Relaxed structures: Zn2TaN3

Superlattices of Zn2TaN3 and Cd2TaN3 were built with (001) interfaces. Each has n planes of Zn and then n of Cd, and n was varied. Indices refer to the conventional cell of the ordered crystal (Cmc21). On the hexagonal axes of the simpler crystal in which Zn and Ta aren't told apart, (001) is of the type {0001}. Each stands free: its atoms and lattice relaxed, so the two kinds of layer share one in-plane lattice. The two pure crystals are given unstrained, in the same structure.

Zn2TaN3 (Cmc21), relaxed in r2SCAN (VASP):
{"group": "Cmc2_1", "cell": {"a": 9.815, "b": 5.743, "c": 5.387}, "sites": [["N", "4a", 0, 0.3459, 0.6412], ["N", "8b", 0.1596, 0.1699, 0.1228], ["Ta", "4a", 0, 0.33, 0.0098], ["Zn", "8b", 0.1721, 0.1615, 0.5004]]}

Zn2TaN3 (Cmc21), relaxed in PBEsol (VASP):
{"group": "Cmc2_1", "cell": {"a": 9.754, "b": 5.714, "c": 5.377}, "sites": [["N", "4a", 0, 0.344, 0.6414], ["N", "8b", 0.1602, 0.1692, 0.1236], ["Ta", "4a", 0, 0.3309, 0.0099], ["Zn", "8b", 0.1719, 0.1616, 0.4994]]}

ZnCdTaN3 (Cm), 1 + 1 superlattice, relaxed in PBEsol (VASP):
{"group": "Cm", "cell": {"a": 5.874, "b": 10.065, "c": 5.601, "beta": 90.07}, "sites": [["Cd", "4b", 0.3398, 0.3302, 0.0081], ["N", "2a", 0.1369, 0.5, 0.8405], ["N", "2a", 0.3454, 0, 0.3484], ["N", "4b", 0.1832, 0.1505, 0.8558], ["N", "4b", 0.327, 0.3417, 0.4058], ["Ta", "2a", 0.1595, 0.5, 0.4908], ["Ta", "2a", 0.3333, 0, 0.9881], ["Zn", "4b", 0.1625, 0.1692, 0.499]]}

ZnCdTaN3 (Cm), 2 + 2 superlattice, relaxed in r2SCAN (VASP):
{"group": "Cm", "cell": {"a": 5.929, "b": 10.161, "c": 11.191, "beta": 90.36}, "sites": [["Cd", "4b", 0.1511, 0.1697, 0.7539], ["Cd", "4b", 0.3378, 0.335, 0.4901], ["N", "2a", 0.1399, 0.5, 0.5857], ["N", "2a", 0.1456, 0.5, 0.0719], ["N", "2a", 0.353, 0, 0.8378], ["N", "2a", 0.3625, 0, 0.3171], ["N", "4b", 0.1699, 0.1581, 0.06], ["N", "4b", 0.1886, 0.1494, 0.5564], ["N", "4b", 0.3082, 0.3502, 0.8285], ["N", "4b", 0.3364, 0.3418, 0.2896], ["Ta", "2a", 0.1564, 0.5, 0.7656], ["Ta", "2a", 0.1727, 0.5, 0.247], ["Ta", "2a", 0.3278, 0, 0.0122], ["Ta", "2a", 0.3462, 0, 0.4989], ["Zn", "4b", 0.1683, 0.1716, 0.2425], ["Zn", "4b", 0.3377, 0.3261, 0.0082]]}

ZnCdTaN3 (Cm), 2 + 2 superlattice, relaxed in PBEsol (VASP):
{"group": "Cm", "cell": {"a": 5.885, "b": 10.08, "c": 11.172, "beta": 90.36}, "sites": [["Cd", "4b", 0.1638, 0.1646, 0.511], ["Cd", "4b", 0.3502, 0.3303, 0.247], ["N", "2a", 0.1399, 0.5, 0.6834], ["N", "2a", 0.1501, 0.5, 0.1621], ["N", "2a", 0.3507, 0, 0.9281], ["N", "2a", 0.3592, 0, 0.4145], ["N", "4b", 0.161, 0.1589, 0.7099], ["N", "4b", 0.1922, 0.1506, 0.1708], ["N", "4b", 0.3132, 0.3498, 0.4431], ["N", "4b", 0.3306, 0.3412, 0.9394], ["Ta", "2a", 0.154, 0.5, 0.5017], ["Ta", "2a", 0.1709, 0.5, 0.9875], ["Ta", "2a", 0.3269, 0, 0.7527], ["Ta", "2a", 0.3453, 0, 0.2349], ["Zn", "4b", 0.1621, 0.1735, 0.9917], ["Zn", "4b", 0.3284, 0.3294, 0.7574]]}

Cd2TaN3 (Cmc21), relaxed in PBEsol (VASP):
{"group": "Cmc2_1", "cell": {"a": 10.457, "b": 6.114, "c": 5.715}, "sites": [["Cd", "8b", 0.1669, 0.164, 0.502], ["N", "4a", 0, 0.3674, 0.663], ["N", "8b", 0.1487, 0.1837, 0.1102], ["Ta", "4a", 0, 0.3406, 0.01]]}
